Tetragonal Zr2IrNi3Si4 from first principles

The starting structure is a calculated one from the Alexandria database (agm004520942).

How was it computed?
The geometry is from r2SCAN (VASP, 450 eV cutoff) under symmetry constraints. Single-point runs followed with the hybrid HSE06 (VASP). Values from the machine-learned potential PET-OMat-S follow a separate relaxation.

Computing times, on virtual CPUs of a shared Intel Xeon server
Method | k-points | One run
r2SCAN (VASP) | 8×8×4 | not given
r2SCAN (GPAW) | 8×8×4 | 9.6 min on 8 CPUs
MN15-L (VASP) | 8×8×4 | not given
TPSS (VASP) | 8×8×4 | not given
HSE06 (VASP) | 8×8×4 | not given
PET-OMat-S | n/a | under 1 s on 1 CPU
One run is the wall time to compute the 10-atom cell from scratch, at fixed geometry with those k-points, plus any analysis of its bands, orbitals and charges, which differs between methods. HSE06 (VASP) takes its exact exchange from every second k-point along each axis.

The properties listed below are for a state with no moment on Ni. HSE06 tends to make a metal's bands too wide and its moments too large, so a GGA is often nearer to measurement. The density of states is a broadened average over interpolated bands, and can be 20% or more from the value at the Fermi level itself. The k-mesh alone can make changes of about 3% in the density of states, so its trend here is hardly resolved.

Where are the atoms?
The crystal is tetragonal, P-4m2 (No. 115), with a = 3.845 Å, c = 9.441 Å. Its sites are Si 1c (1/2, 1/2, 1/2), 1d (0, 0, 1/2), 2g (1/2, 0, 0.144); Ni 1a (0, 0, 0), 2g (1/2, 0, 0.377); Zr 2g (0, 1/2, 0.260); Ir 1b (1/2, 1/2, 0).

What does the calculation predict?
Method | Formation energy (eV/atom) | Volume per atom (Å³) | Bulk modulus (GPa) | Density of states at E_F (states/eV per atom)
r2SCAN | −0.889 | 13.96 | n/a | 0.35
HSE06 | n/a | n/a | n/a | 0.21
PET-OMat-S | −0.847 | 14.17 | 176 | n/a

It has no band gap in r2SCAN, and the states at the Fermi level are mainly Ni d and Zr d. It has none in HSE06 either.

What is known of its stability?
At 0 K, PET-OMat-S finds no imaginary vibration in a supercell of 40 atoms.